Relaxed structures: VCrIrSi

Films of VCrIrSi with (110) faces were cut to different thicknesses. Each has the bulk's composition, and bare surfaces. The in-plane lattice was held at the bulk's, and all atoms relaxed.

VCrIrSi (F-43m), relaxed in PBEsol (GPAW):
{"group": "F-43m", "cell": {"a": 5.827}, "sites": [["Cr", "4c", 0.25, 0.25, 0.25], ["Ir", "4d", 0.25, 0.25, 0.75], ["Si", "4b", 0, 0, 0.5], ["V", "4a", 0, 0, 0]]}

The (110) surface of VCrIrSi (F-43m), 4.1 Å film, spin-polarized, relaxed in PBEsol (GPAW) (doubtful):
8
Lattice="5.8274 0 0 0 4.1206 0 0 0 15.0576" pbc="T T F"
Si 0.046 2.06 6.4
Cr 4.484 0 6.508
V 2.785 2.06 6.53
Ir 1.427 0 6.604
V 5.698 0 8.527
Cr 1.57 2.06 8.549
Ir 4.34 2.06 8.453
Si 2.96 0 8.657

The (110) surface of VCrIrSi (F-43m), 6.2 Å film, spin-polarized, relaxed in PBEsol (GPAW) (doubtful):
12
Lattice="5.8274 0 0 0 4.1206 0 0 0 17.1151" pbc="T T F"
Si 0.054 2.06 6.376
Cr 4.436 0 6.464
V 2.829 2.06 6.505
Ir 1.461 0 6.602
Si 2.914 0 8.558
V 5.76 0 8.558
Cr 1.487 2.06 8.558
Ir 4.329 2.06 8.558
Ir 1.461 0 10.513
V 2.829 2.06 10.61
Cr 4.436 0 10.651
Si 0.054 2.06 10.739

The (110) surface of VCrIrSi (F-43m), 8.2 Å film, spin-polarized, relaxed in PBEsol (GPAW):
16
Lattice="5.8274 0 0 0 4.1206 0 0 0 19.1727" pbc="T T F"
Si 0.049 2.06 6.38
Cr 4.457 0 6.498
V 2.826 2.06 6.503
Ir 1.451 0 6.574
Si 2.9 0 8.548
Cr 1.457 2.06 8.545
Ir 4.35 2.06 8.522
V 5.819 0 8.582
Cr 4.37 0 10.627
V 2.905 2.06 10.591
Si 5.813 2.06 10.625
Ir 1.437 0 10.651
Ir 4.365 2.06 12.599
V 5.74 0 12.669
Cr 1.543 2.06 12.675
Si 2.963 0 12.792
